Relaxed structures: LiAsF6

In LiAsF6, every F atom was replaced by H or Cl. Each began in the structure of LiAsF6, and the atoms and the lattice relaxed within its symmetry.

LiAsF6 (R-3), relaxed in LDA (SIESTA):
{"group": "R-3", "cell": {"a": 4.655, "c": 12.878}, "sites": [["As", "3a", 0, 0, 0], ["F", "18f", 0.0039, 0.6937, 0.0791], ["Li", "3b", 0, 0, 0.5]]}

LiAsH6 (R-3), relaxed in PBEsol (VASP):
{"group": "R-3", "cell": {"a": 4.311, "c": 12.037}, "sites": [["As", "3a", 0, 0, 0], ["H", "18f", 0.008, 0.3733, 0.5889], ["Li", "3b", 0, 0, 0.5]]}

LiAsH6 (R-3), relaxed in LDA (SIESTA):
{"group": "R-3", "cell": {"a": 4.219, "c": 11.894}, "sites": [["As", "3a", 0, 0, 0], ["H", "18f", 0.0097, 0.6265, 0.4129], ["Li", "3b", 0, 0, 0.5]]}

LiAsCl6 (R-3), unstable to distortion according to a learned potential, relaxed in PBEsol (VASP):
{"group": "R-3", "cell": {"a": 6.09, "c": 16.531}, "sites": [["As", "3a", 0, 0, 0], ["Cl", "18f", 0.0078, 0.309, 0.921], ["Li", "3b", 0, 0, 0.5]]}

LiAsCl6 (R-3), unstable to distortion according to a learned potential, relaxed in LDA (SIESTA):
{"group": "R-3", "cell": {"a": 5.808, "c": 16.167}, "sites": [["As", "3a", 0, 0, 0], ["Cl", "18f", 0.0008, 0.645, 0.4145], ["Li", "3b", 0, 0, 0.5]]}
